Relaxed structures: CdS

One point defect at a time was put into CdS: S vacancy (site 5 of 5); O interstitial. The perfect cell has 40 atoms. Its lattice was held, and the atoms relaxed.

A neutral S vacancy (site 5 of 5) in CdS (R3m), 40-atom cell, relaxed in HSE06:
{"group": "R3m", "cell": {"a": 8.336, "c": 50.842}, "sites": [["Cd", "3a", 0, 0, 0.1004], ["Cd", "3a", 0, 0, 0.2336], ["Cd", "3a", 0, 0, 0.3668], ["Cd", "3a", 0, 0, 0.5026], ["Cd", "3a", 0, 0, 0.9544], ["Cd", "9b", 0.0013, 0.5006, 0.0997], ["Cd", "9b", 0.0016, 0.5008, 0.5005], ["Cd", "9b", 0.1676, 0.3352, 0.3008], ["Cd", "9b", 0.1691, 0.3382, 0.6983], ["Cd", "9b", 0.1766, 0.3532, 0.5697], ["S", "3a", 0, 0, 0.05], ["S", "3a", 0, 0, 0.1834], ["S", "3a", 0, 0, 0.3167], ["S", "3a", 0, 0, 0.4514], ["S", "9b", 0.0002, 0.5001, 0.9169], ["S", "9b", 0.0013, 0.5006, 0.4503], ["S", "9b", 0.1681, 0.3362, 0.3825], ["S", "9b", 0.1691, 0.3381, 0.519], ["S", "9b", 0.1736, 0.3472, 0.6476]]}

A neutral S vacancy (site 5 of 5) in CdS (R3m), 40-atom cell, relaxed in PBEsol:
{"group": "R3m", "cell": {"a": 8.246, "c": 50.347}, "sites": [["Cd", "3a", 0, 0, 0.0472], ["Cd", "3a", 0, 0, 0.4968], ["Cd", "3a", 0, 0, 0.6332], ["Cd", "3a", 0, 0, 0.7663], ["Cd", "3a", 0, 0, 0.8994], ["Cd", "9b", 0.0021, 0.501, 0.0326], ["Cd", "9b", 0.0058, 0.5029, 0.6354], ["Cd", "9b", 0.0255, 0.5127, 0.7631], ["Cd", "9b", 0.1676, 0.3351, 0.2337], ["Cd", "9b", 0.1677, 0.3354, 0.8327], ["S", "3a", 0, 0, 0.5482], ["S", "3a", 0, 0, 0.6833], ["S", "3a", 0, 0, 0.8166], ["S", "3a", 0, 0, 0.9499], ["S", "9b", 0.0002, 0.5001, 0.0831], ["S", "9b", 0.0037, 0.5018, 0.951], ["S", "9b", 0.0055, 0.5027, 0.8139], ["S", "9b", 0.0171, 0.5086, 0.6862], ["S", "9b", 0.1675, 0.335, 0.883]]}

A neutral S vacancy (site 5 of 5) in CdS (R3m), 40-atom cell, relaxed in r2SCAN:
{"group": "R3m", "cell": {"a": 8.325, "c": 50.778}, "sites": [["Cd", "3a", 0, 0, 0.1006], ["Cd", "3a", 0, 0, 0.2337], ["Cd", "3a", 0, 0, 0.3668], ["Cd", "3a", 0, 0, 0.5031], ["Cd", "3a", 0, 0, 0.9529], ["Cd", "9b", 0.0018, 0.5009, 0.0996], ["Cd", "9b", 0.002, 0.501, 0.5006], ["Cd", "9b", 0.1678, 0.3355, 0.3008], ["Cd", "9b", 0.1695, 0.3391, 0.698], ["Cd", "9b", 0.1788, 0.3575, 0.5702], ["S", "3a", 0, 0, 0.0501], ["S", "3a", 0, 0, 0.1833], ["S", "3a", 0, 0, 0.3167], ["S", "3a", 0, 0, 0.4517], ["S", "9b", 0.0016, 0.5008, 0.4503], ["S", "9b", 0.1668, 0.3335, 0.2502], ["S", "9b", 0.1684, 0.3368, 0.3824], ["S", "9b", 0.1694, 0.3387, 0.5194], ["S", "9b", 0.1749, 0.3498, 0.6473]]}

A neutral O interstitial in CdS (R3m), 40-atom cell, relaxed in HSE06:
41
Lattice="8.3363 0 0 4.1681 -7.2194 0 -4.1681 2.4065 -16.9474" pbc="T T T"
S 6.382 -3.766 -16.143
S 2.219 -3.702 -16.115
S 0.224 -0.048 -16.141
S 4.023 0.085 -15.836
O 5.404 -0.673 -15.641
Cd 2.012 -3.575 -13.555
Cd 6.132 -3.472 -13.621
Cd -0.199 0.025 -13.629
Cd 3.884 0.155 -13.271
S -0.082 -2.364 -12.754
S 4.052 -2.319 -12.708
S -2.228 1.251 -12.705
S 1.787 1.363 -12.653
Cd -0.054 -2.382 -10.208
Cd 4.104 -2.381 -10.168
Cd -2.143 1.235 -10.166
Cd 1.964 1.266 -10.128
S 4.079 0.044 -9.365
S 2.021 -3.58 -9.334
S 6.199 -3.55 -9.322
S -0.084 0.006 -9.32
Cd 2.084 -3.616 -6.791
Cd 6.258 -3.603 -6.786
Cd -0.009 -0.018 -6.785
Cd 4.157 0 -6.822
S 6.245 -6.019 -5.974
S 10.412 -6.028 -5.973
S 4.17 -2.403 -5.973
S 8.344 -2.417 -5.939
Cd 6.313 -6.058 -3.435
Cd 10.482 -6.078 -3.434
Cd 4.251 -2.439 -3.435
Cd 8.386 -2.44 -3.398
S 2.161 -3.659 -2.627
S 6.319 -3.662 -2.57
S 0.071 -0.038 -2.571
S 4.226 -0.04 -2.6
Cd 2.555 -3.875 -0.176
Cd 4.289 -0.082 -0.057
Cd 6.409 -3.731 -0.022
Cd 0.152 -0.072 -0.022

A neutral O interstitial in CdS (R3m), 40-atom cell, relaxed in PBEsol:
41
Lattice="8.2456 0 0 4.1228 -7.1409 0 -4.1228 2.3803 -16.7823" pbc="T T T"
S 6.348 -3.752 -15.989
S 0.277 -0.067 -15.988
S 2.232 -3.69 -15.945
S 4.057 0.042 -15.648
O 5.448 -0.708 -15.402
Cd 6.031 -3.386 -13.513
Cd -0.26 0.028 -13.525
Cd 1.975 -3.53 -13.419
Cd 3.757 0.2 -13.129
S -0.101 -2.329 -12.641
S 3.978 -2.256 -12.589
S -2.254 1.242 -12.584
S 1.681 1.395 -12.538
Cd -0.063 -2.35 -10.123
Cd 4.048 -2.345 -10.075
Cd -2.136 1.227 -10.072
Cd 1.919 1.265 -10.039
S 4.011 0.057 -9.279
S 1.987 -3.534 -9.247
S 6.12 -3.497 -9.234
S -0.102 0.009 -9.232
Cd 4.105 0.003 -6.762
Cd 2.062 -3.576 -6.73
Cd 6.189 -3.56 -6.724
Cd -0.014 -0.018 -6.722
S 10.293 -5.961 -5.914
S 6.17 -5.949 -5.919
S 4.122 -2.374 -5.914
S 8.253 -2.39 -5.879
Cd 6.245 -5.993 -3.407
Cd 10.374 -6.014 -3.4
Cd 4.211 -2.418 -3.4
Cd 8.294 -2.413 -3.364
S 2.139 -3.618 -2.597
S 4.182 -0.042 -2.578
S 6.255 -3.627 -2.535
S 0.074 -0.038 -2.537
Cd 2.585 -3.86 -0.183
Cd 4.274 -0.101 -0.066
Cd 6.409 -3.718 -0.015
Cd 0.195 -0.112 -0.016

A neutral O interstitial in CdS (R3m), 40-atom cell, relaxed in r2SCAN:
41
Lattice="8.3245 0 0 4.1623 -7.2093 0 -4.1623 2.4031 -16.926" pbc="T T T"
S 6.416 -3.792 -16.13
S 2.259 -3.729 -16.083
S 0.289 -0.073 -16.129
S 4.097 0.041 -15.796
O 5.488 -0.705 -15.536
Cd 6.085 -3.426 -13.63
Cd -0.261 0.035 -13.644
Cd 1.986 -3.559 -13.533
Cd 3.816 0.189 -13.248
S -0.109 -2.347 -12.752
S 4.015 -2.287 -12.695
S -2.268 1.26 -12.688
S 1.718 1.395 -12.654
Cd -0.068 -2.37 -10.21
Cd 4.085 -2.367 -10.158
Cd -2.158 1.24 -10.153
Cd 1.936 1.277 -10.131
S 4.048 0.058 -9.358
S 2.002 -3.565 -9.326
S 6.177 -3.532 -9.313
S -0.103 0.011 -9.311
Cd 2.078 -3.608 -6.787
Cd 6.246 -3.594 -6.781
Cd -0.015 -0.016 -6.778
Cd 4.145 0.003 -6.818
S 6.229 -6.006 -5.97
S 10.39 -6.015 -5.962
S 4.159 -2.397 -5.962
S 8.328 -2.411 -5.93
Cd 6.306 -6.051 -3.436
Cd 10.47 -6.062 -3.425
Cd 4.243 -2.442 -3.425
Cd 8.371 -2.434 -3.393
S 6.312 -3.662 -2.562
S 2.151 -3.648 -2.603
S 0.072 -0.036 -2.564
S 4.222 -0.042 -2.6
Cd 2.603 -3.893 -0.163
Cd 4.323 -0.107 -0.065
Cd 6.476 -3.762 -0.021
Cd 0.205 -0.114 -0.021
